ZrTa2W8 (C2/m)

This crystal was derived from TiTa2W8 (C2/m) by replacing Ti by Zr.

The DFT code relaxed the cell in r2SCAN, with the DFT code's soft PAW datasets, plane waves to 500 eV, Gaussian smearing of 0.1 eV. A copy was also relaxed with the hybrid HSE06, PBEsol and the machine-learned potential PET-MAD-S 1.6.

Computing times, on virtual CPUs of a shared AMD EPYC server
Method | k-points | One run
r2SCAN | 10×5×10 | 2.2 min on 2 CPUs
PBEsol | 10×5×10 | 2.3 min on 1 CPU
r2SCAN+SOC | 10×5×10 | 2.1 min on 6 CPUs
HSE06 | 10×5×10 | 86 s on 16 CPUs
HISS | 10×5×10 | 95 s on 16 CPUs
PET-MAD-S 1.6 | n/a | under 1 s on 1 CPU
One run is the wall time to compute the 11-atom cell from scratch, at fixed geometry with those k-points, plus any analysis of its bands, orbitals and charges, which differs between methods.

HSE06 tends to make a metal's bands too wide and its moments too large, so a GGA is often nearer to measurement. The density of states is a broadened average over interpolated bands, and can be 20% or more from the value at the Fermi level itself.

data_ZrTa2W8
_symmetry_space_group_name_H-M 'C2/m'
_symmetry_Int_Tables_number 12
_cell_length_a 16.449
_cell_length_b 3.198
_cell_length_c 7.221
_cell_angle_alpha 90
_cell_angle_beta 105.41
_cell_angle_gamma 90
loop_
_atom_site_label
_atom_site_fract_x
_atom_site_fract_y
_atom_site_fract_z
Zr1 0 0 0
Ta1 0.2728 0 0.3586
W1 0.0898 0 0.4534
W2 0.819 0 0.087
W3 0.6392 0 0.1854
W4 0.4527 0 0.2817

Property | r2SCAN | HSE06 | PBEsol | PET-MAD-S 1.6
Formation energy (eV/atom) | −0.011 | 0.001 | −0.027 | −0.015
Volume per atom (Å³) | 16.64 | 16.56 | 16.36 | 16.72
Bulk modulus (GPa) | 263 | n/a | 270 | 199
Density of states within 0.4 eV of E_F (states/eV per atom) | 0.50 | 0.43 | 0.51 | n/a
Shear modulus (GPa) | 104 | n/a | 112 | 93
Debye temperature from elasticity (K) | 319 | n/a | 329 | 301
Highest phonon at Γ (cm⁻¹) | n/a | n/a | 253 | 225

It has no band gap in r2SCAN. It has none in HSE06 or HISS either.

At 0 K, PBEsol finds no imaginary vibration at the zone centre.